Crystal record: CsYSeTe (R3m)

The starting structure is a calculated one from the Alexandria database (agm005197868).

How was it computed?
r2SCAN: meta-GGA DFT (VASP), gave the structure
G0W0@HSE06: many-body GW (VASP), at the r2SCAN geometry

Computing times, on virtual CPUs of a shared Intel Xeon server
Method | k-points | One run
r2SCAN (VASP) | 8×8×8 | not given
rSCAN (GPAW) | 8×8×8 | 18 min on 2 CPUs
MVS (VASP) | 8×8×8 | not given
HSE06 (VASP) | 5×5×5 | not given
G0W0@HSE06 (VASP) | 4×4×4 | not given
evGW0@r2SCAN (VASP) | 4×4×4 | not given
One run is the wall time to compute the 4-atom cell from scratch, at fixed geometry with those k-points, plus any analysis of its bands, orbitals and charges, which differs between methods.

The G0W0@HSE06 gap is rough, as its basis and k-mesh aren't fully converged. Spin-orbit coupling is left out of the properties listed below, though the crystal holds Te. For the thermal conductivity, force constants were fitted to randomly displaced supercells, with k-meshes of their own, for the phonons' Boltzmann equation with three-phonon, four-phonon and isotope scattering. The crystal is perfect, ordered and at its 0 K volume, and conduction and scattering by electrons are left out. With r2SCAN or PBEsol, half of about 90 measured crystals came within a fifth and nine in ten within a factor of 2, not counting the softest and most anharmonic, for which no value is given. Where no program gave Born charges under r2SCAN, PBEsol's were used, which in eleven tests changed a value by up to 4%. A random alloy can conduct several times less than an ordered one, and tens of times less if its masses differ widely. A learned potential lacks long-range dipole forces, and is typically 10 to 25% from DFT.

What does the calculation predict?
Method | Band gap (eV) | Formation energy (eV/atom) | Volume per atom (Å³) | Mean lattice thermal conductivity at 300 K (W/(m K))
r2SCAN | 1.89 | −1.823 | 36.19 | 1.90
G0W0@HSE06 | 2.88 | n/a | n/a | n/a

In r2SCAN the gap is indirect; the valence edge is mainly Te p and Se p; the conduction edge is mainly Y d. The self-consistent evGW0@r2SCAN in the program VASP gives a band gap of 2.91 eV. The hybrid DD-PBE0 in the program VASP has no result, as it needs a permittivity, and no sound one was reached.

What is known of its stability?
At 0 K, r2SCAN finds no imaginary vibration at the zone centre.

Where are the atoms?
data_CsYSeTe
_symmetry_space_group_name_H-M 'R3m'
_symmetry_Int_Tables_number 160
_cell_length_a 4.368
_cell_length_b 4.368
_cell_length_c 26.291
_cell_angle_alpha 90
_cell_angle_beta 90
_cell_angle_gamma 120
loop_
_atom_site_label
_atom_site_fract_x
_atom_site_fract_y
_atom_site_fract_z
Se1 0 0 0.7702
Y1 0 0 0.1601
Te1 0 0 0.5615
Cs1 0 0 0.0003